Orthorhombic NaLaHf2O6 from first principles

The starting structure is that of NaLaZr2O6 (Imm2), with Zr replaced by Hf.

How was it computed?
The geometry is from PBE (our DFT code, 420 eV cutoff) under symmetry constraints. Single-point runs followed with the hybrid HSE06 (our DFT code) and LAK (VASP). Values from the machine-learned potential SevenNet-l3i5+D3(BJ) follow a separate relaxation.

Computing times, on virtual CPUs of a shared Intel Xeon (Granite Rapids) server
Method | k-points | One run
PBE (our DFT code) | 7×7×7 | 2.9 min on 1 CPU
LAK (VASP) | 7×7×7 | not given
HSE06 (our DFT code) | 4×4×4 | 5.5 min on 1 CPU
SevenNet-l3i5+D3(BJ) | n/a | under 1 s on 1 CPU
One run is the wall time to compute the 10-atom cell from scratch, at fixed geometry with those k-points, plus any analysis of its bands, orbitals and charges, which differs between methods.

What does the calculation predict?
Band gap (eV): PBE gives 4.16, HSE06 gives 5.68, LAK gives 4.85
Formation energy (eV/atom): PBE gives −3.208, SevenNet-l3i5+D3(BJ) gives −3.359
Volume per atom (Å³): PBE gives 13.57, SevenNet-l3i5+D3(BJ) gives 13.23
Bulk modulus (GPa): SevenNet-l3i5+D3(BJ) gives 156

In PBE the valence edge is mainly O p.

What is known of its stability?
At 0 K, SevenNet-l3i5+D3(BJ) finds it unstable, with imaginary vibration in a supercell of 80 atoms (down to 76i cm⁻¹).

Where are the atoms?
data_NaLaHf2O6
_symmetry_space_group_name_H-M 'Imm2'
_symmetry_Int_Tables_number 44
_cell_length_a 5.818
_cell_length_b 8.108
_cell_length_c 5.754
_cell_angle_alpha 90
_cell_angle_beta 90
_cell_angle_gamma 90
loop_
_atom_site_label
_atom_site_fract_x
_atom_site_fract_y
_atom_site_fract_z
O1 0.2414 0.3034 0.2582
O2 0 0 0.0884
O3 0.5 0 0.3922
Na1 0 0 0.5108
La1 0 0.5 0.48
Hf1 0 0.2478 0.998

Na has 5 O at 2.43 to 2.61 Å; La has 5 O at 2.37 to 2.48 Å; Hf has 6 O at 2.08 to 2.13 Å.